Relaxed structures: Ti4C2AsSe

One point defect at a time was put into Ti4C2AsSe: Ti vacancy (site 1 of 2); Ti interstitial; Se interstitial. The perfect cell has 32 atoms. Its lattice was held, and the atoms relaxed.

A neutral Ti vacancy (site 1 of 2) in Ti4C2AsSe (P-6m2), 32-atom cell, relaxed in r2SCAN (VASP):
{"group": "P3m1", "cell": {"a": 6.487, "c": 11.751}, "sites": [["As", "1a", 0, 0, 0.0019], ["As", "3d", 0.0074, 0.5037, 0.0002], ["C", "1b", "1/3", "2/3", 0.2553], ["C", "1b", "1/3", "2/3", 0.75], ["C", "3d", 0.3354, 0.1677, 0.7486], ["C", "3d", 0.3518, 0.1759, 0.2469], ["Se", "1c", "2/3", "1/3", 0.4986], ["Se", "3d", 0.1641, 0.3282, 0.5024], ["Ti", "1a", 0, 0, 0.6517], ["Ti", "1c", "2/3", "1/3", 0.148], ["Ti", "1c", "2/3", "1/3", 0.8452], ["Ti", "3d", 0.0062, 0.5031, 0.6531], ["Ti", "3d", 0.1627, 0.3254, 0.1608], ["Ti", "3d", 0.1658, 0.3317, 0.8445], ["Ti", "3d", 0.5033, 0.0066, 0.3446]]}

A neutral Ti vacancy (site 1 of 2) in Ti4C2AsSe (P-6m2), 32-atom cell, relaxed in PBEsol (VASP):
{"group": "P3m1", "cell": {"a": 6.395, "c": 11.742}, "sites": [["As", "1a", 0, 0, 0.0014], ["As", "3d", 0.0065, 0.5033, 0.0008], ["C", "1b", "1/3", "2/3", 0.2563], ["C", "1b", "1/3", "2/3", 0.7489], ["C", "3d", 0.3355, 0.1677, 0.7473], ["C", "3d", 0.3488, 0.1744, 0.249], ["Se", "1c", "2/3", "1/3", 0.4989], ["Se", "3d", 0.1634, 0.3268, 0.5012], ["Ti", "1a", 0, 0, 0.6515], ["Ti", "1c", "2/3", "1/3", 0.1511], ["Ti", "1c", "2/3", "1/3", 0.8425], ["Ti", "3d", 0.0057, 0.5029, 0.6522], ["Ti", "3d", 0.1626, 0.3253, 0.1627], ["Ti", "3d", 0.1659, 0.3318, 0.8421], ["Ti", "3d", 0.5026, 0.0053, 0.3459]]}

A neutral Ti interstitial in Ti4C2AsSe (P-6m2), 32-atom cell, relaxed in r2SCAN (VASP):
{"group": "Amm2", "cell": {"a": 11.751, "b": 6.487, "c": 11.235}, "sites": [["As", "4d", 0, 0.2187, 0.54], ["As", "4d", 0, 0.2226, 0.2548], ["C", "4c", 0.2581, 0, 0.8163], ["C", "4c", 0.2612, 0, 0.3122], ["C", "8f", 0.2614, 0.2492, 0.5685], ["Se", "2b", 0.5, 0, 0.1492], ["Se", "2b", 0.5, 0, 0.6492], ["Se", "4e", 0.5, 0.2493, 0.8992], ["Ti", "2a", 0, 0, 0.8983], ["Ti", "4c", 0.16, 0, 0.1461], ["Ti", "4c", 0.16, 0, 0.6495], ["Ti", "4c", 0.3496, 0, 0.9838], ["Ti", "4c", 0.3504, 0, 0.4835], ["Ti", "8f", 0.1746, 0.2445, 0.4003], ["Ti", "8f", 0.3497, 0.2495, 0.7309]]}

A neutral Se interstitial in Ti4C2AsSe (P-6m2), 32-atom cell, relaxed in r2SCAN (VASP):
{"group": "P3m1", "cell": {"a": 6.487, "c": 11.751}, "sites": [["As", "1c", "2/3", "1/3", 0.9984], ["As", "3d", 0.1783, 0.3566, 0.9913], ["C", "1a", 0, 0, 0.0123], ["C", "1a", 0, 0, 0.2496], ["C", "3d", 0.5019, 0.0037, 0.2424], ["C", "3d", 0.5026, 0.0052, 0.7378], ["Se", "1a", 0, 0, 0.7335], ["Se", "1b", "1/3", "2/3", 0.4784], ["Se", "3d", 0.3347, 0.1673, 0.4888], ["Ti", "1b", "1/3", "2/3", 0.154], ["Ti", "1b", "1/3", "2/3", 0.8264], ["Ti", "1c", "2/3", "1/3", 0.3324], ["Ti", "1c", "2/3", "1/3", 0.6418], ["Ti", "3d", 0.1646, 0.3291, 0.3333], ["Ti", "3d", 0.1867, 0.3734, 0.6361], ["Ti", "3d", 0.3237, 0.1619, 0.1459], ["Ti", "3d", 0.3648, 0.1824, 0.8418]]}

A neutral Se interstitial in Ti4C2AsSe (P-6m2), 32-atom cell, relaxed in PBEsol (VASP):
{"group": "P3m1", "cell": {"a": 6.395, "c": 11.742}, "sites": [["As", "1c", "2/3", "1/3", 0.9986], ["As", "3d", 0.1803, 0.3606, 0.9915], ["C", "1a", 0, 0, 0.013], ["C", "1a", 0, 0, 0.2486], ["C", "3d", 0.5019, 0.0038, 0.2421], ["C", "3d", 0.5025, 0.005, 0.7377], ["Se", "1a", 0, 0, 0.7338], ["Se", "1b", "1/3", "2/3", 0.4785], ["Se", "3d", 0.3346, 0.1673, 0.4886], ["Ti", "1b", "1/3", "2/3", 0.1552], ["Ti", "1b", "1/3", "2/3", 0.8254], ["Ti", "1c", "2/3", "1/3", 0.3327], ["Ti", "1c", "2/3", "1/3", 0.6416], ["Ti", "3d", 0.1649, 0.3297, 0.3338], ["Ti", "3d", 0.1856, 0.3712, 0.6355], ["Ti", "3d", 0.3238, 0.1619, 0.1463], ["Ti", "3d", 0.3632, 0.1816, 0.8418]]}
